Crystal record: V6Mo3Mn2Cr (Cmmm)

V6Mo3Mn2Cr was built from V2MoCr (P4/mmm) by replacing 66.7% of the Cr by Mn in an ordered pattern.

PBEsol: plane-wave DFT, gave the structure
HISS: hybrid DFT, relaxed for itself
SevenNet-0: machine-learned potential, relaxed for itself

Computing times, on virtual CPUs of a shared AMD EPYC server
Method | k-points | One run
PBEsol | 8×5×8 | 63 s on 1 CPU
r2SCAN | 8×5×8 | 63 s on 1 CPU
HISS | 8×5×8 | 66 s on 12 CPUs
SevenNet-0 | n/a | under 1 s on 1 CPU
One run is the wall time to compute the 12-atom cell from scratch, at fixed geometry with those k-points, plus any analysis of its bands, orbitals and charges, which differs between methods.

The properties listed below are for a state with no moment on Cr or Mn. The formation energy's elemental references include antiferromagnetic fcc Mn. HISS tends to make a metal's bands too wide and its moments too large, so a GGA is often nearer to measurement. HISS is a doubly range-separated hybrid on PBE, with exact exchange only at middle range. The density of states is a broadened average over interpolated bands, and can be 20% or more from the value at the Fermi level itself.

The crystal is orthorhombic (Cmmm). Its primitive cell in POSCAR format:
V6Mo3Mn2Cr
1.0
-2.9524 -2.9524 0
0 0 -5.9075
5.8981 -2.9456 0
V Mn Cr Mo
6 2 1 3
Direct
0.9995 0.7385 0.999
0.3338 0.7385 0.6677
0.6667 0.7387 0.3333
0.9995 0.2615 0.999
0.3338 0.2615 0.6677
0.6667 0.2613 0.3333
0.4997 0.5 0.9995
0.8336 0.5 0.6672
0.1667 0.5 0.3333
0.4997 0 0.9995
0.8336 0 0.6672
0.1667 0 0.3333

Formation energy (eV/atom): PBEsol gives −0.148, SevenNet-0 gives −0.175
Volume per atom (Å³): PBEsol gives 12.85, HISS gives 12.82, SevenNet-0 gives 13.24
Bulk modulus (GPa): PBEsol gives 245
Density of states within 0.4 eV of E_F (states/eV per atom): PBEsol gives 0.70, HISS gives 0.53
Shear modulus (GPa): PBEsol gives 86

It has no band gap in PBEsol, and the states at the Fermi level are mainly V d and Mo d. It has none in HISS either.

At 0 K, PBEsol finds no imaginary vibration at the zone centre, though SevenNet-0 finds it unstable against strain. Its PBEsol energy of mixing from V2MoCr and V2MoMn in the P4/mmm structure is −7 meV/atom.